Computed properties of Hf3NbO8 (P-4m2)

Hf3NbO8 was built from Hf3TiO8 (P-4m2; itself made from HfO2 by substitution) by replacing Ti by Nb.

How was it computed?
Structure relaxed by PBE in a DFT program. Relaxed separately: the machine-learned potential CHGNet 0.3.0.

Computing times, on virtual CPUs of a shared Intel Xeon (Granite Rapids) server
Method | k-points | One run
PBE | 9×9×3 | 1.7 min on 1 CPU
r2SCAN | 9×9×3 | 51 s on 1 CPU
CHGNet 0.3.0 | n/a | under 1 s on 1 CPU
One run is the wall time to compute the 12-atom cell from scratch, at fixed geometry with those k-points, plus any analysis of its bands, orbitals and charges, which differs between methods.

The density of states is a broadened average over interpolated bands, and can be 20% or more from the value at the Fermi level itself.

Where are the atoms?
The crystal is tetragonal, P-4m2 (No. 115), with a = 3.596 Å, c = 10.434 Å. Its sites are O 2g (0, 1/2, 0.3454), 2g (1/2, 0, 0.4022), 2g (1/2, 0, 0.1497), 2g (0, 1/2, 0.0934); Nb 1a (0, 0, 0); Hf 2f (1/2, 1/2, 0.2476), 1d (0, 0, 1/2).

What does the calculation predict?
Property | Method and value
Formation energy (eV/atom) | PBE gives −3.120
Volume per atom (Å³) | PBE gives 11.24, CHGNet 0.3.0 gives 11.25
Density of states within 0.4 eV of E_F (states/eV per atom) | PBE gives 0.26

It has no band gap in PBE, and the states at the Fermi level are mainly Nb d.

What is known of its stability?
At 0 K, CHGNet 0.3.0 finds it unstable, with imaginary vibration at the zone centre (down to 42i cm⁻¹).